Relaxed structures: NiCu5

Films of NiCu5 with (100) faces were cut to different thicknesses. Each has the bulk's composition, and bare surfaces. Indices refer to the conventional cell of the ordered crystal (C2/m). On the cubic axes of the simpler crystal in which Ni and Cu aren't told apart, (100) is of the type {111}. The in-plane lattice was held at the bulk's, and all atoms relaxed.

NiCu5 (C2/m), relaxed in PBEsol:
{"group": "C2/m", "cell": {"a": 12.963, "b": 2.52, "c": 4.322, "beta": 109.14}, "sites": [["Cu", "2b", 0, 0.5, 0], ["Cu", "4i", 0.1656, 0.5, 0.5004], ["Cu", "4i", 0.1662, 0, 0.9989], ["Ni", "2c", 0, 0, 0.5]]}

The (100) surface of NiCu5 (C2/m), 6.1 Å film, relaxed in PBEsol:
6
Lattice="2.5196 0 0 0 4.3216 0 0 0 17.0706" pbc="T T F"
Cu 0 0.742 6.53
Cu 1.26 2.907 6.506
Ni 1.26 0.033 8.535
Cu 0 2.194 8.535
Cu 0 3.646 10.541
Cu 1.26 1.481 10.564

The (100) surface of NiCu5 (C2/m), 12.2 Å film, relaxed in PBEsol:
12
Lattice="2.5196 0 0 0 4.3216 0 0 0 23.1943" pbc="T T F"
Cu 0 0.733 6.537
Cu 1.26 2.898 6.515
Ni 1.26 0.028 8.538
Cu 0 2.19 8.54
Cu 1.26 1.484 10.573
Cu 0 3.653 10.564
Cu 0 0.776 12.621
Cu 1.26 2.928 12.63
Cu 1.26 0.069 14.654
Ni 0 2.231 14.657
Cu 1.26 1.527 16.657
Cu 0 3.683 16.679

The (100) surface of NiCu5 (C2/m), 18.4 Å film, relaxed in PBEsol:
18
Lattice="2.5196 0 0 0 4.3216 0 0 0 29.3179" pbc="T T F"
Cu 0 0.735 6.535
Cu 1.26 2.9 6.514
Ni 1.26 0.027 8.536
Cu 0 2.19 8.54
Cu 1.26 1.484 10.573
Cu 0 3.655 10.565
Cu 0 0.777 12.626
Cu 1.26 2.928 12.632
Cu 1.26 0.066 14.659
Ni 0 2.227 14.659
Cu 1.26 1.525 16.686
Cu 0 3.676 16.692
Cu 1.26 2.97 18.745
Cu 0 0.799 18.753
Ni 1.26 0.105 20.782
Cu 0 2.264 20.778
Cu 1.26 1.554 22.804
Cu 0 3.718 22.783
